Relaxed structures: Sr5Pt2Sn

In Sr5Pt2Sn, one Pt atom in 8 was replaced by Ni, Zn or Ag. All runs used one cell of 32 atoms, in which the atoms and the lattice relaxed.

Sr5Pt2Sn (Fmmm), relaxed in r2SCAN:
{"group": "Fmmm", "cell": {"a": 11.667, "b": 11.671, "c": 15.371}, "sites": [["Pt", "8g", 0.1191, 0, 0.5], ["Pt", "8h", 0, 0.1192, 0], ["Sn", "8f", 0.25, 0.25, 0.25], ["Sr", "8e", 0.25, 0.25, 0], ["Sr", "16m", 0, 0.1728, 0.366], ["Sr", "16n", 0.1728, 0, 0.134]]}

Sr5Pt2Sn (Fmmm), relaxed in PBEsol:
{"group": "Fmmm", "cell": {"a": 11.526, "b": 11.529, "c": 15.161}, "sites": [["Pt", "8g", 0.1203, 0, 0.5], ["Pt", "8h", 0, 0.1203, 0], ["Sn", "8f", 0.25, 0.25, 0.25], ["Sr", "8e", 0.25, 0.25, 0], ["Sr", "16m", 0, 0.1717, 0.3661], ["Sr", "16n", 0.1717, 0, 0.1339]]}

Sr5Pt2Sn (Fmmm), relaxed in HSE06:
{"group": "Fmmm", "cell": {"a": 11.713, "b": 11.722, "c": 15.417}, "sites": [["Pt", "8g", 0.1194, 0, 0.5], ["Pt", "8h", 0, 0.1194, 0], ["Sn", "8f", 0.25, 0.25, 0.25], ["Sr", "8e", 0.25, 0.25, 0], ["Sr", "16m", 0, 0.1723, 0.3661], ["Sr", "16n", 0.1723, 0, 0.1339]]}

Sr5Pt2Sn (Fmmm), relaxed in HSE12s:
{"group": "Fmmm", "cell": {"a": 11.732, "b": 11.737, "c": 15.394}, "sites": [["Pt", "8g", 0.1203, 0, 0.5], ["Pt", "8h", 0, 0.1203, 0], ["Sn", "8f", 0.25, 0.25, 0.25], ["Sr", "8e", 0.25, 0.25, 0], ["Sr", "16m", 0, 0.1716, 0.3662], ["Sr", "16n", 0.1717, 0, 0.1339]]}

Ni substituting for Pt in Sr5Pt2Sn (Fmmm), 1 in 8, relaxed in r2SCAN:
{"group": "Cmm2", "cell": {"a": 11.703, "b": 15.405, "c": 11.61}, "sites": [["Ni", "2b", 0, 0.5, 0.854], ["Pt", "2a", 0, 0, 0.1309], ["Pt", "2a", 0, 0, 0.3694], ["Pt", "2b", 0, 0.5, 0.6398], ["Pt", "4d", 0.1186, 0.5, 0.2495], ["Pt", "4d", 0.1187, 0, 0.7505], ["Sn", "4c", 0.25, 0.25, 0.0007], ["Sn", "4c", 0.25, 0.25, 0.4995], ["Sr", "4d", 0.2482, 0, 0.9996], ["Sr", "4d", 0.25, 0, 0.5015], ["Sr", "4e", 0, 0.1339, 0.5771], ["Sr", "4e", 0, 0.1345, 0.9233], ["Sr", "4e", 0, 0.366, 0.0765], ["Sr", "4e", 0, 0.3662, 0.4243], ["Sr", "8f", 0.1731, 0.1339, 0.2504], ["Sr", "8f", 0.1737, 0.365, 0.7499]]}

Ni substituting for Pt in Sr5Pt2Sn (Fmmm), 1 in 8, relaxed in PBEsol:
{"group": "Cmm2", "cell": {"a": 11.547, "b": 15.196, "c": 11.472}, "sites": [["Ni", "2b", 0, 0.5, 0.8569], ["Pt", "2a", 0, 0, 0.1297], ["Pt", "2a", 0, 0, 0.3705], ["Pt", "2b", 0, 0.5, 0.6391], ["Pt", "4d", 0.1198, 0.5, 0.2494], ["Pt", "4d", 0.12, 0, 0.7505], ["Sn", "4c", 0.25, 0.25, 0.0004], ["Sn", "4c", 0.25, 0.25, 0.4997], ["Sr", "4d", 0.2486, 0, 0.9997], ["Sr", "4d", 0.2499, 0, 0.5011], ["Sr", "4e", 0, 0.1338, 0.5782], ["Sr", "4e", 0, 0.1343, 0.9222], ["Sr", "4e", 0, 0.3661, 0.0773], ["Sr", "4e", 0, 0.3664, 0.423], ["Sr", "8f", 0.172, 0.1339, 0.2502], ["Sr", "8f", 0.1726, 0.3652, 0.75]]}

Ni substituting for Pt in Sr5Pt2Sn (Fmmm), 1 in 8, relaxed in HSE06:
{"group": "Cmm2", "cell": {"a": 11.741, "b": 15.44, "c": 11.671}, "sites": [["Ni", "2b", 0, 0.5, 0.8559], ["Pt", "2a", 0, 0, 0.1308], ["Pt", "2a", 0, 0, 0.3696], ["Pt", "2b", 0, 0.5, 0.638], ["Pt", "4d", 0.119, 0.5, 0.2492], ["Pt", "4d", 0.1191, 0, 0.7506], ["Sn", "4c", 0.25, 0.25, 0.0002], ["Sn", "4c", 0.25, 0.25, 0.4999], ["Sr", "4d", 0.2477, 0, 0.0003], ["Sr", "4d", 0.2498, 0, 0.501], ["Sr", "4e", 0, 0.1339, 0.5777], ["Sr", "4e", 0, 0.1345, 0.9225], ["Sr", "4e", 0, 0.3659, 0.0774], ["Sr", "4e", 0, 0.3662, 0.4233], ["Sr", "8f", 0.1725, 0.1341, 0.2505], ["Sr", "8f", 0.1728, 0.3655, 0.7499]]}

Ni substituting for Pt in Sr5Pt2Sn (Fmmm), 1 in 8, relaxed in HSE12s:
{"group": "Cmm2", "cell": {"a": 11.754, "b": 15.41, "c": 11.695}, "sites": [["Ni", "2b", 0, 0.5, 0.8569], ["Pt", "2a", 0, 0, 0.13], ["Pt", "2a", 0, 0, 0.3705], ["Pt", "2b", 0, 0.5, 0.6366], ["Pt", "4d", 0.1199, 0.5, 0.2491], ["Pt", "4d", 0.1201, 0, 0.7506], ["Sn", "4c", 0.25, 0.25, 0], ["Sn", "4c", 0.25, 0.25, 0.5001], ["Sr", "4d", 0.2475, 0, 0.0006], ["Sr", "4d", 0.2499, 0, 0.5008], ["Sr", "4e", 0, 0.1338, 0.5784], ["Sr", "4e", 0, 0.1345, 0.9218], ["Sr", "4e", 0, 0.3659, 0.0783], ["Sr", "4e", 0, 0.3663, 0.4225], ["Sr", "8f", 0.1718, 0.1341, 0.2505], ["Sr", "8f", 0.1722, 0.3657, 0.7498]]}

Zn substituting for Pt in Sr5Pt2Sn (Fmmm), 1 in 8, relaxed in r2SCAN:
{"group": "Cmm2", "cell": {"a": 11.771, "b": 15.445, "c": 11.657}, "sites": [["Pt", "2a", 0, 0, 0.1294], ["Pt", "2a", 0, 0, 0.3681], ["Pt", "2b", 0, 0.5, 0.6423], ["Pt", "4d", 0.1182, 0, 0.7489], ["Pt", "4d", 0.1187, 0.5, 0.251], ["Sn", "4c", 0.25, 0.25, 0.0012], ["Sn", "4c", 0.25, 0.25, 0.4967], ["Sr", "4d", 0.2442, 0, 0.0007], ["Sr", "4d", 0.2498, 0, 0.5002], ["Sr", "4e", 0, 0.1328, 0.5746], ["Sr", "4e", 0, 0.1351, 0.9221], ["Sr", "4e", 0, 0.3637, 0.0844], ["Sr", "4e", 0, 0.3667, 0.4274], ["Sr", "8f", 0.1733, 0.1335, 0.25], ["Sr", "8f", 0.1789, 0.3636, 0.7466], ["Zn", "2b", 0, 0.5, 0.8595]]}

Zn substituting for Pt in Sr5Pt2Sn (Fmmm), 1 in 8, relaxed in PBEsol:
{"group": "Cmm2", "cell": {"a": 11.604, "b": 15.221, "c": 11.533}, "sites": [["Pt", "2a", 0, 0, 0.1284], ["Pt", "2a", 0, 0, 0.3694], ["Pt", "2b", 0, 0.5, 0.6416], ["Pt", "4d", 0.12, 0.5, 0.2508], ["Pt", "4d", 0.12, 0, 0.7491], ["Sn", "4c", 0.25, 0.25, 0.0003], ["Sn", "4c", 0.25, 0.25, 0.4969], ["Sr", "4d", 0.2443, 0, 0.0015], ["Sr", "4d", 0.2492, 0, 0.4993], ["Sr", "4e", 0, 0.1329, 0.5762], ["Sr", "4e", 0, 0.1348, 0.9205], ["Sr", "4e", 0, 0.3632, 0.0868], ["Sr", "4e", 0, 0.3668, 0.4258], ["Sr", "8f", 0.1718, 0.1336, 0.2499], ["Sr", "8f", 0.1777, 0.3637, 0.746], ["Zn", "2b", 0, 0.5, 0.8623]]}

Zn substituting for Pt in Sr5Pt2Sn (Fmmm), 1 in 8, relaxed in HSE06:
{"group": "Cmm2", "cell": {"a": 11.826, "b": 15.501, "c": 11.708}, "sites": [["Pt", "2a", 0, 0, 0.1291], ["Pt", "2a", 0, 0, 0.3685], ["Pt", "2b", 0, 0.5, 0.6416], ["Pt", "4d", 0.1188, 0, 0.7489], ["Pt", "4d", 0.119, 0.5, 0.251], ["Sn", "4c", 0.25, 0.25, 0.0014], ["Sn", "4c", 0.25, 0.25, 0.4963], ["Sr", "4d", 0.2438, 0, 0.0011], ["Sr", "4d", 0.2497, 0, 0.5002], ["Sr", "4e", 0, 0.1326, 0.5753], ["Sr", "4e", 0, 0.1351, 0.9213], ["Sr", "4e", 0, 0.3633, 0.086], ["Sr", "4e", 0, 0.3667, 0.4271], ["Sr", "8f", 0.1727, 0.1334, 0.2501], ["Sr", "8f", 0.1787, 0.3632, 0.746], ["Zn", "2b", 0, 0.5, 0.8591]]}

Zn substituting for Pt in Sr5Pt2Sn (Fmmm), 1 in 8, relaxed in HSE12s:
{"group": "Cmm2", "cell": {"a": 11.845, "b": 15.478, "c": 11.727}, "sites": [["Pt", "2a", 0, 0, 0.1285], ["Pt", "2a", 0, 0, 0.3693], ["Pt", "2b", 0, 0.5, 0.6412], ["Pt", "4d", 0.1195, 0, 0.7489], ["Pt", "4d", 0.1199, 0.5, 0.2512], ["Sn", "4c", 0.25, 0.25, 0.0013], ["Sn", "4c", 0.25, 0.25, 0.4964], ["Sr", "4d", 0.2435, 0, 0.0013], ["Sr", "4d", 0.2496, 0, 0.4999], ["Sr", "4e", 0, 0.1326, 0.576], ["Sr", "4e", 0, 0.1352, 0.9206], ["Sr", "4e", 0, 0.3634, 0.0869], ["Sr", "4e", 0, 0.3667, 0.4263], ["Sr", "8f", 0.1719, 0.1335, 0.2501], ["Sr", "8f", 0.1785, 0.3631, 0.7459], ["Zn", "2b", 0, 0.5, 0.8593]]}

Ag substituting for Pt in Sr5Pt2Sn (Fmmm), 1 in 8, relaxed in r2SCAN:
{"group": "Cmm2", "cell": {"a": 11.722, "b": 15.391, "c": 11.736}, "sites": [["Ag", "2b", 0, 0.5, 0.8685], ["Pt", "2a", 0, 0, 0.1302], ["Pt", "2a", 0, 0, 0.3683], ["Pt", "2b", 0, 0.5, 0.631], ["Pt", "4d", 0.1191, 0, 0.7494], ["Pt", "4d", 0.1194, 0.5, 0.2504], ["Sn", "4c", 0.25, 0.25, 0.498], ["Sn", "4c", 0.25, 0.25, 0.9996], ["Sr", "4d", 0.2437, 0, 0.0028], ["Sr", "4d", 0.2492, 0, 0.4986], ["Sr", "4e", 0, 0.1333, 0.5759], ["Sr", "4e", 0, 0.1353, 0.9211], ["Sr", "4e", 0, 0.3623, 0.0874], ["Sr", "4e", 0, 0.3664, 0.4254], ["Sr", "8f", 0.1725, 0.134, 0.2506], ["Sr", "8f", 0.1776, 0.3644, 0.7457]]}

Ag substituting for Pt in Sr5Pt2Sn (Fmmm), 1 in 8, relaxed in PBEsol:
{"group": "Cmm2", "cell": {"a": 11.568, "b": 15.18, "c": 11.596}, "sites": [["Ag", "2b", 0, 0.5, 0.8708], ["Pt", "2a", 0, 0, 0.129], ["Pt", "2a", 0, 0, 0.3695], ["Pt", "2b", 0, 0.5, 0.6306], ["Pt", "4d", 0.1204, 0, 0.7494], ["Pt", "4d", 0.1206, 0.5, 0.2503], ["Sn", "4c", 0.25, 0.25, 0.498], ["Sn", "4c", 0.25, 0.25, 0.9991], ["Sr", "4d", 0.2441, 0, 0.0029], ["Sr", "4d", 0.249, 0, 0.4984], ["Sr", "4e", 0, 0.1332, 0.577], ["Sr", "4e", 0, 0.1349, 0.92], ["Sr", "4e", 0, 0.3622, 0.0888], ["Sr", "4e", 0, 0.3667, 0.4243], ["Sr", "8f", 0.1713, 0.1339, 0.2504], ["Sr", "8f", 0.1763, 0.3647, 0.7455]]}

Ag substituting for Pt in Sr5Pt2Sn (Fmmm), 1 in 8, relaxed in HSE06:
{"group": "Cmm2", "cell": {"a": 11.777, "b": 15.447, "c": 11.787}, "sites": [["Ag", "2b", 0, 0.5, 0.8689], ["Pt", "2a", 0, 0, 0.1298], ["Pt", "2a", 0, 0, 0.3685], ["Pt", "2b", 0, 0.5, 0.6305], ["Pt", "4d", 0.1194, 0, 0.7493], ["Pt", "4d", 0.1197, 0.5, 0.2504], ["Sn", "4c", 0.25, 0.25, 0.4978], ["Sn", "4c", 0.25, 0.25, 0.9995], ["Sr", "4d", 0.2434, 0, 0.0031], ["Sr", "4d", 0.2492, 0, 0.4984], ["Sr", "4e", 0, 0.1331, 0.5763], ["Sr", "4e", 0, 0.1352, 0.9204], ["Sr", "4e", 0, 0.3619, 0.0888], ["Sr", "4e", 0, 0.3666, 0.4252], ["Sr", "8f", 0.1719, 0.134, 0.2506], ["Sr", "8f", 0.1775, 0.3643, 0.7453]]}

Ag substituting for Pt in Sr5Pt2Sn (Fmmm), 1 in 8, relaxed in HSE12s:
{"group": "Cmm2", "cell": {"a": 11.797, "b": 15.426, "c": 11.804}, "sites": [["Ag", "2b", 0, 0.5, 0.8692], ["Pt", "2a", 0, 0, 0.1291], ["Pt", "2a", 0, 0, 0.3693], ["Pt", "2b", 0, 0.5, 0.6298], ["Pt", "4d", 0.1201, 0, 0.7493], ["Pt", "4d", 0.1206, 0.5, 0.2505], ["Sn", "4c", 0.25, 0.25, 0.4979], ["Sn", "4c", 0.25, 0.25, 0.9994], ["Sr", "4d", 0.2431, 0, 0.0032], ["Sr", "4d", 0.2492, 0, 0.4983], ["Sr", "4e", 0, 0.1331, 0.5769], ["Sr", "4e", 0, 0.1353, 0.9198], ["Sr", "4e", 0, 0.362, 0.0897], ["Sr", "4e", 0, 0.3666, 0.4246], ["Sr", "8f", 0.1712, 0.134, 0.2507], ["Sr", "8f", 0.1772, 0.3642, 0.7452]]}
